Computed properties of ScNaTe2 (R3m)

ScNaTe2 was built from ScAgTe2 (R3m) by replacing Ag by Na.

Method
Structure relaxed by HSE06 in the program VASP. Also run on that structure: G0W0@r2SCAN (VASP). Relaxed separately: r2SCAN (VASP) and the machine-learned potential SevenNet-0.

Computing times, on virtual CPUs of a shared AMD EPYC server
Method | k-points | One run
HSE06 (VASP) | 5×5×5 | 6.5 min on 16 CPUs
r2SCAN (VASP) | 8×8×8 | 2.5 min on 1 CPU
revTPSS (VASP) | 8×8×8 | 5.2 min on 1 CPU
mBEEF (VASP) | 8×8×8 | 3.3 min on 1 CPU
B1WC (VASP) | 5×5×5 | 3.6 min on 12 CPUs
G0W0@r2SCAN (VASP) | 4×4×4 | 11 min on 16 CPUs
SevenNet-0 | n/a | under 1 s on 1 CPU
One run is the wall time to compute the 4-atom cell from scratch, at fixed geometry with those k-points, plus any analysis of its bands, orbitals and charges, which differs between methods. Semilocal runs correct the energies, forces and stresses of HSE06 (VASP) for a coarse k-mesh, and a single run's time leaves them out.

A machine-learned potential finds that this structure, once disturbed, distorts and gains at least 62 meV per atom. The G0W0@r2SCAN gap is rough, as its basis and k-mesh aren't fully converged. Spin-orbit coupling is left out of the properties listed below, though the crystal holds Te.

Structure
The crystal is trigonal (R3m). Its primitive cell in extended XYZ format, in Å:
4
Lattice="-4.2435 0 0 2.1217 -3.675 0 2.1217 1.225 8.2276" pbc="T T T"
Sc 0 -2.45 4.662
Na 0 0 0.091
Te 2.122 -1.225 6.377
Te 0 0 3.102

Na has 4 Te at 3.01 to 3.13 Å; Sc has 6 Te at 2.90 to 2.99 Å.

Properties
Property | Method and value
Band gap (eV) | HSE06 gives 1.61, G0W0@r2SCAN gives 2.16, r2SCAN gives 1.15
Formation energy (eV/atom) | HSE06 gives −1.330, r2SCAN gives −1.346, SevenNet-0 gives −1.166
Volume per atom (Å³) | HSE06 gives 32.08, r2SCAN gives 32.19, SevenNet-0 gives 32.70
Bulk modulus (GPa) | SevenNet-0 gives 26
Harmonic-mean electron mass (m_e) | r2SCAN gives 0.783
Highest TO phonon at Γ (cm⁻¹) | SevenNet-0 gives 202

In HSE06 the gap is indirect; the valence edge is mainly Te p.

Stability
At 0 K, PBEsol in the program VASP finds no imaginary vibration at the zone centre.